Orthorhombic Pb3Si6C from first principles

This crystal was built from Sn3Si6C (Imm2; itself made from Si by substitution) by replacing Sn by Pb.

We optimised the atoms and lattice with plane-wave r2SCAN in VASP, keeping the symmetry. For comparison we relaxed it with PBEsol (Quantum ESPRESSO) and the machine-learned potential PET-OMAD-S.

Computing times, on virtual CPUs of a shared AMD EPYC server
Method | k-points | One run
r2SCAN (VASP) | 8×8×8 | not given
PBEsol (Quantum ESPRESSO) | 8×8×8 | 4.6 min on 16 CPUs
TASK (VASP) | 8×8×8 | not given
HSE06 (VASP) | 4×4×4 | not given
PET-OMAD-S | n/a | under 1 s on 1 CPU
One run is the wall time to compute the 10-atom cell from scratch, at fixed geometry with those k-points, plus any analysis of its bands, orbitals and charges, which differs between methods.

The formation energy's elemental references include diamond-cubic C. The density of states is a broadened average over interpolated bands, and can be 20% or more from the value at the Fermi level itself.

Orthorhombic, Imm2 (No. 44), with a = 3.922 Å, b = 3.991 Å, c = 29.368 Å
C 2a (0, 0, 0.8915)
Si 2b (0, 1/2, 0.1586), 2b (1/2, 0, 0.2477), 2a (0, 0, 0.7036), 2b (0, 1/2, 0.3648), 2b (1/2, 0, 0.0407), 2a (0, 0, 0.4985)
Pb 2a (0, 0, 0.1010), 2a (0, 0, 0.3062), 2b (1/2, 0, 0.4373)

Property | Method and value
Formation energy (eV/atom) | r2SCAN gives 0.561, PBEsol gives 0.574, PET-OMAD-S gives 0.565
Volume per atom (Å³) | r2SCAN gives 22.98, PBEsol gives 22.67, PET-OMAD-S gives 22.71
Bulk modulus (GPa) | PET-OMAD-S gives 67
Density of states at E_F (states/eV per atom) | r2SCAN gives 0.16, PBEsol gives 0.23

It has no band gap in r2SCAN, and the states at the Fermi level are mainly Si p and Pb p.

At 0 K, PET-OMAD-S finds no imaginary vibration in a supercell of 40 atoms. In r2SCAN it is unstable against its elements.